Relaxed structures: TiSi

One point defect at a time was put into TiSi: Si vacancy; B interstitial. The perfect cell has 32 atoms. Its lattice was held, and the atoms relaxed.

A neutral Si vacancy in TiSi (Pnma), 32-atom cell, relaxed in PBE (GPAW):
31
Lattice="0 -5.0107 -6.5379 0 -5.0107 6.5379 -7.3008 -5.0107 0" pbc="T T T"
Si -2.739 -6.768 -6.243
Ti -6.388 -9.371 -5.395
Ti -4.553 -6.864 -4.421
Ti -0.912 -6.893 -4.42
Si -4.568 -9.288 -3.56
Si -0.907 -4.277 -3.56
Si -6.388 -10.754 -2.999
Si -2.747 -5.724 -2.994
Ti -6.388 -8.156 -2.118
Ti -2.733 -8.152 -2.132
Ti -4.573 -10.667 -1.167
Ti -0.903 -5.657 -1.167
Ti -4.55 -5.651 -1.149
Si -4.559 -8.245 -0.297
Si -0.918 -8.239 -0.281
Si -0.917 -3.235 -0.297
Si -6.388 -11.78 0.328
Si -6.388 -6.772 0.251
Si -2.736 -6.768 0.295
Ti -6.388 -9.369 1.131
Ti -2.754 -9.358 1.168
Ti -2.722 -4.348 1.168
Ti -4.564 -6.893 2.118
Ti -0.923 -6.864 2.117
Si -4.649 -9.38 3.019
Si -0.827 -4.37 3.019
Si -2.728 -5.724 3.544
Ti -6.388 -8.152 4.434
Ti -2.743 -8.152 4.406
Ti -0.926 -5.651 5.389
Si -4.558 -8.239 6.256

A neutral B interstitial in TiSi (Pnma), 32-atom cell, relaxed in PBE (GPAW):
33
Lattice="0 -5.0107 -6.5379 0 -5.0107 6.5379 -7.3008 -5.0107 0" pbc="T T T"
Si -2.761 -6.758 -6.252
Ti -6.366 -9.366 -5.387
Ti -4.563 -6.878 -4.394
Ti -0.921 -6.867 -4.42
Si -4.563 -9.287 -3.556
Si -0.949 -4.289 -3.623
Si -6.413 -10.733 -2.981
Si -2.727 -5.709 -2.995
B -4.563 -7.768 -2.241
Ti -6.621 -8.136 -2.121
Ti -2.505 -8.136 -2.121
Ti -4.563 -10.62 -1.174
Ti -4.563 -5.671 -1.165
Ti -0.924 -5.632 -1.148
Si -4.563 -8.227 -0.295
Si -0.863 -8.234 -0.234
Si -0.962 -3.224 -0.234
Si -6.365 -11.769 0.286
Si -6.418 -6.767 0.31
Si -2.708 -6.767 0.31
Ti -6.375 -9.356 1.122
Ti -2.751 -9.356 1.122
Ti -2.76 -4.355 1.151
Ti -4.563 -6.854 2.108
Ti -0.904 -6.867 2.118
Si -0.876 -4.289 2.915
Si -4.563 -9.272 2.967
Si -6.399 -10.72 3.542
Si -2.713 -5.723 3.557
Ti -6.406 -8.143 4.408
Ti -2.72 -8.143 4.408
Ti -0.901 -5.632 5.39
Si -4.563 -8.242 6.216
